AlB5N3P3 (P-6m2)

The starting structure is that of BN (P-6m2), with 1/2 of the N replaced by P and 1/6 of the B replaced by Al in one ordered arrangement.

Method
The geometry is from rev-vdW-DF2 (VASP, 520 eV cutoff) under symmetry constraints. Single-point runs followed with the hybrid HSE06@PBE (GPAW).

Computing times, on virtual CPUs of a shared server
Method | k-points | One run
rev-vdW-DF2 (VASP) | 12×12×2 | not given
HSE06@PBE (GPAW) | 7×7×1 | 2.1 min on 4 CPUs
One run is the wall time to compute the 12-atom cell from scratch, at fixed geometry with those k-points, plus any analysis of its bands, orbitals and charges, which differs between methods.

A machine-learned potential finds that this structure, once disturbed, distorts and gains at least 256 meV per atom. The formation energy's elemental references include orthorhombic P.

Structure
data_AlB5N3P3
_symmetry_space_group_name_H-M 'P-6m2'
_symmetry_Int_Tables_number 187
_cell_length_a 3.013
_cell_length_b 3.013
_cell_length_c 19.689
_cell_angle_alpha 90
_cell_angle_beta 90
_cell_angle_gamma 120
loop_
_atom_site_label
_atom_site_fract_x
_atom_site_fract_y
_atom_site_fract_z
B1 0.6667 0.3333 0
B2 0 0 0.1666
B3 0.6667 0.3333 0.3334
N1 0.3333 0.6667 0.1661
N2 0.3333 0.6667 0.5
Al1 0 0 0.5
P1 0 0 0
P2 0 0 0.3232

Al has 3 N at 1.74 Å.

Properties
Property | rev-vdW-DF2 | HSE06@PBE
Band gap (eV) | 0.59 | 0.92
Formation energy (eV/atom) | −0.028 | n/a
Volume per atom (Å³) | 12.90 | n/a
Harmonic-mean electron mass (m_e) | 0.331 | n/a
Harmonic-mean hole mass (m_e) | 0.20 | n/a

In rev-vdW-DF2 the gap is nearly direct; the valence edge is mainly P p; the conduction edge is mainly B p. The tight-binding model GFN1-xTB disagrees on the band gap, giving 0.02 eV.